Relaxed structures: Sn4GeS5Se5

One point defect at a time was put into a sheet of Sn4GeS5Se5: S vacancy (site 1 of 5); S vacancy (site 2 of 5); Se-on-S antisite (site 4 of 5). The perfect cell has 30 atoms. Its lattice was held, and the atoms relaxed.

A sheet of Sn4GeS5Se5, relaxed in r2SCAN:
30
Lattice="16.1554 0.0007 0 -0.8533 7.375 0 0 0 16.1222" pbc="T T F"
Se 12.785 1.48 6.488
Se 9.337 2.948 6.538
Se 12.358 5.167 6.488
Se 8.911 6.635 6.538
Se 0.111 0.013 6.559
Se 6.322 0.73 6.574
Se 2.878 2.2 6.606
Se -0.315 3.7 6.559
Se 5.895 4.418 6.574
Se 2.452 5.888 6.606
Sn 10.655 1.233 8.119
Ge 0.843 1.967 8.088
Sn 13.672 3.451 8.073
Sn 10.228 4.92 8.119
Ge 0.416 5.655 8.088
Sn 13.245 7.138 8.073
Sn 4.181 0.483 8.199
Sn 7.202 2.701 8.165
Sn 3.755 4.17 8.199
Sn 6.776 6.389 8.165
S 1.983 0.228 9.497
S 15.016 1.739 9.483
S 1.556 3.916 9.497
S 14.59 5.426 9.483
S 8.515 0.986 9.595
S 5.06 2.453 9.634
S 11.54 3.205 9.555
S 8.088 4.674 9.595
S 4.634 6.141 9.634
S 11.114 6.893 9.555

A sheet of Sn4GeS5Se5, relaxed in PBEsol:
30
Lattice="16.0243 0.0002 0 -0.8466 7.3174 0 0 0 16.1222" pbc="T T F"
Se 0.119 0.013 6.549
Se 12.681 1.468 6.478
Se 9.262 2.923 6.525
Se -0.304 3.671 6.549
Se 12.257 5.127 6.478
Se 8.838 6.582 6.525
Se 6.269 0.724 6.557
Se 2.851 2.181 6.593
Se 5.846 4.382 6.557
Se 2.428 5.84 6.593
Sn 10.568 1.223 8.121
Ge 0.836 1.953 8.09
Sn 13.562 3.424 8.075
Sn 10.145 4.881 8.121
Ge 0.412 5.612 8.09
Sn 13.139 7.083 8.075
Sn 4.147 0.479 8.197
Sn 7.144 2.68 8.163
Sn 3.723 4.137 8.197
Sn 6.72 6.338 8.163
S 1.957 0.226 9.506
S 14.899 1.726 9.498
S 1.533 3.884 9.506
S 14.476 5.385 9.498
S 8.445 0.979 9.608
S 5.02 2.434 9.645
S 11.448 3.18 9.57
S 8.022 4.638 9.608
S 4.596 6.093 9.645
S 11.025 6.839 9.57

A neutral S vacancy (site 1 of 5) in a sheet of Sn4GeS5Se5, 30-atom cell, spin-polarized, relaxed in r2SCAN:
29
Lattice="16.1554 0.0007 0 -0.8533 7.375 0 0 0 16.1222" pbc="T T F"
Se 12.246 5.12 6.222
Se 12.843 1.464 6.378
Se 9.282 2.937 6.481
Se 8.871 6.629 6.477
Se 0.136 0 6.612
Se 6.282 0.734 6.62
Se -0.266 3.74 6.609
Se 5.866 4.412 6.625
Se 2.857 2.206 6.744
Se 2.472 5.882 6.672
Sn 13.607 3.58 7.821
Sn 13.193 6.949 7.785
Sn 10.655 1.238 8.024
Sn 10.151 4.902 8.042
Sn 7.17 2.691 8.193
Ge 0.457 5.661 8.226
Sn 6.762 6.401 8.176
Sn 4.163 0.457 8.315
Ge 0.926 1.981 8.264
Sn 3.743 4.199 8.311
S 11.609 3.227 9.419
S 11.201 6.886 9.403
S 14.42 5.443 9.455
S 8.577 1.004 9.574
S 8.122 4.683 9.593
S 2.041 0.095 9.682
S 5.081 2.462 9.716
S 1.608 4.077 9.679
S 4.713 6.151 9.71

A neutral S vacancy (site 1 of 5) in a sheet of Sn4GeS5Se5, 30-atom cell, spin-polarized, relaxed in PBEsol:
29
Lattice="16.0243 0.0002 0 -0.8466 7.3174 0 0 0 16.1222" pbc="T T F"
Se 12.144 5.079 6.203
Se 12.736 1.452 6.347
Se 9.196 2.914 6.463
Se 8.789 6.575 6.459
Se 0.159 0.015 6.611
Se 6.223 0.726 6.61
Se -0.235 3.712 6.609
Se 5.811 4.378 6.615
Se 2.832 2.187 6.737
Se 2.441 5.832 6.673
Sn 13.502 3.545 7.812
Sn 13.088 6.902 7.779
Sn 10.571 1.228 8.01
Sn 10.073 4.864 8.035
Sn 7.112 2.669 8.194
Ge 0.438 5.616 8.239
Sn 6.709 6.351 8.177
Sn 4.129 0.452 8.323
Ge 0.925 1.965 8.283
Sn 3.712 4.164 8.318
S 11.529 3.196 9.419
S 11.118 6.835 9.405
S 14.293 5.398 9.46
S 8.515 0.998 9.581
S 8.059 4.648 9.603
S 2.006 0.106 9.701
S 5.042 2.442 9.734
S 1.583 4.033 9.699
S 4.672 6.098 9.73

A neutral S vacancy (site 2 of 5) in a sheet of Sn4GeS5Se5, 30-atom cell, relaxed in r2SCAN:
29
Lattice="16.1554 0.0007 0 -0.8533 7.375 0 0 0 16.1222" pbc="T T F"
Se 6.606 0.683 6.056
Se 2.958 2.1 6.174
Se 5.977 4.406 6.213
Se 9.52 2.997 6.417
Se 9.072 6.653 6.425
Se 2.311 5.761 6.453
Se 12.455 5.284 6.728
Se 12.94 1.589 6.813
Se -0.398 3.929 7.017
Se 0.229 0.261 7.185
Sn 4.449 0.435 7.43
Sn 7.266 2.688 7.802
Sn 3.769 3.988 7.783
Sn 6.808 6.332 7.855
Sn 10.625 1.244 8.123
Sn 10.193 4.967 8.141
Ge 0.419 2.25 8.514
Sn 13.491 3.604 8.517
Sn 13.187 7.178 8.505
Ge 0.553 5.72 8.584
S 5.155 2.281 9.147
S 4.573 6.113 9.168
S 8.399 0.946 9.35
S 7.972 4.637 9.391
S 2.022 3.175 9.646
S 11.276 3.217 9.705
S 10.911 6.931 9.696
S 14.843 1.879 9.971
S 14.233 5.471 10.003

A neutral S vacancy (site 2 of 5) in a sheet of Sn4GeS5Se5, 30-atom cell, relaxed in PBEsol:
29
Lattice="16.0243 0.0002 0 -0.8466 7.3174 0 0 0 16.1222" pbc="T T F"
Se 6.539 0.691 6.058
Se 2.856 2.088 6.236
Se 5.904 4.374 6.217
Se 9.439 2.972 6.403
Se 8.989 6.594 6.41
Se 2.273 5.711 6.465
Se 12.362 5.233 6.697
Se 12.841 1.565 6.77
Se -0.383 3.929 6.981
Se 0.264 0.243 7.165
Sn 4.394 0.432 7.453
Sn 7.201 2.669 7.812
Sn 3.735 3.982 7.814
Sn 6.748 6.287 7.863
Sn 10.548 1.228 8.11
Sn 10.118 4.922 8.133
Ge 0.446 2.237 8.464
Sn 13.393 3.552 8.485
Sn 13.111 7.116 8.475
Ge 0.536 5.627 8.657
S 5.093 2.259 9.177
S 4.531 6.083 9.202
S 8.336 0.939 9.364
S 7.909 4.6 9.407
S 1.971 3.24 9.666
S 11.194 3.181 9.703
S 10.849 6.865 9.69
S 14.74 1.856 9.946
S 14.155 5.402 9.989

A neutral Se-on-S antisite (site 4 of 5) in a sheet of Sn4GeS5Se5, 30-atom cell, relaxed in r2SCAN:
30
Lattice="16.1554 0.0007 0 -0.8533 7.375 0 0 0 16.1222" pbc="T T F"
Se 0.118 0.012 6.539
Se 12.784 1.478 6.454
Se 9.33 2.946 6.527
Se -0.309 3.699 6.54
Se 12.356 5.166 6.452
Se 8.901 6.634 6.522
Se 6.315 0.738 6.6
Se 2.887 2.202 6.629
Se 5.89 4.411 6.601
Se 2.457 5.889 6.614
Sn 13.669 3.45 8.039
Sn 13.245 7.137 8.038
Sn 10.663 1.23 8.094
Ge 0.834 1.964 8.077
Sn 10.236 4.925 8.094
Ge 0.406 5.651 8.085
Sn 4.17 0.468 8.225
Sn 7.227 2.704 8.186
Sn 3.74 4.185 8.226
Sn 6.779 6.39 8.173
S 1.955 0.212 9.498
S 15.009 1.737 9.457
S 11.548 3.204 9.526
S 1.525 3.933 9.499
S 14.569 5.423 9.458
S 11.129 6.894 9.526
S 8.55 0.98 9.596
S 8.122 4.688 9.596
S 4.637 6.143 9.655
Se 5.06 2.455 9.823

A neutral Se-on-S antisite (site 4 of 5) in a sheet of Sn4GeS5Se5, 30-atom cell, relaxed in PBEsol:
30
Lattice="16.0243 0.0002 0 -0.8466 7.3174 0 0 0 16.1222" pbc="T T F"
Se 12.68 1.467 6.444
Se 12.255 5.126 6.442
Se 0.127 0.014 6.529
Se 9.254 2.922 6.514
Se -0.297 3.671 6.53
Se 8.827 6.58 6.51
Se 6.262 0.73 6.583
Se 2.86 2.183 6.615
Se 5.841 4.374 6.583
Se 2.432 5.841 6.601
Sn 13.56 3.424 8.041
Sn 13.139 7.082 8.04
Sn 10.576 1.219 8.097
Ge 0.828 1.953 8.081
Sn 10.153 4.886 8.097
Ge 0.402 5.609 8.086
Sn 4.136 0.464 8.222
Sn 7.167 2.682 8.183
Sn 3.71 4.15 8.222
Sn 6.723 6.339 8.172
S 1.931 0.207 9.507
S 14.892 1.726 9.472
S 11.454 3.179 9.541
S 1.503 3.899 9.507
S 14.455 5.382 9.472
S 11.04 6.842 9.542
S 8.479 0.973 9.609
S 8.055 4.652 9.609
S 4.599 6.094 9.665
Se 5.02 2.435 9.832
